Relaxed structures: FeCoB2

Biaxial strain was applied to FeCoB2 in the (001) plane. Positive strain is tensile. Indices refer to the conventional cell of the ordered crystal (Pmn21). The atoms and the rest of the lattice relaxed, so that the only stress is the imposed one.

FeCoB2 (Pmn21), -0.75% biaxial strain in the (001) plane, spin-polarized, relaxed in PBE (VASP):
{"group": "Pmn2_1", "cell": {"a": 2.968, "b": 5.277, "c": 3.984}, "sites": [["B", "2a", 0, 0.2226, 0.8797], ["B", "2a", 0, 0.71, 0.621], ["Co", "2a", 0, 0.5761, 0.1248], ["Fe", "2a", 0, 0.0694, 0.3745]]}

FeCoB2 (Pmn21), +0.75% biaxial strain in the (001) plane, spin-polarized, relaxed in PBE (VASP):
{"group": "Pmn2_1", "cell": {"a": 3.013, "b": 5.357, "c": 3.935}, "sites": [["B", "2a", 0, 0.223, 0.8796], ["B", "2a", 0, 0.7103, 0.6209], ["Co", "2a", 0, 0.5754, 0.123], ["Fe", "2a", 0, 0.0684, 0.3764]]}

FeCoB2 (Pmn21), +1.5% biaxial strain in the (001) plane, spin-polarized, relaxed in PBE (VASP):
{"group": "Pmn2_1", "cell": {"a": 3.036, "b": 5.396, "c": 3.913}, "sites": [["B", "2a", 0, 0.2232, 0.8797], ["B", "2a", 0, 0.7106, 0.6208], ["Co", "2a", 0, 0.5751, 0.1222], ["Fe", "2a", 0, 0.068, 0.3773]]}

FeCoB2 (Pmn21), +1.5% biaxial strain in the (001) plane, other dimensions held, spin-polarized, relaxed in PBE (VASP):
{"group": "Pmn2_1", "cell": {"a": 3.036, "b": 5.396, "c": 3.959}, "sites": [["B", "2a", 0, 0.2235, 0.8804], ["B", "2a", 0, 0.7101, 0.6201], ["Co", "2a", 0, 0.5754, 0.1229], ["Fe", "2a", 0, 0.068, 0.3765]]}
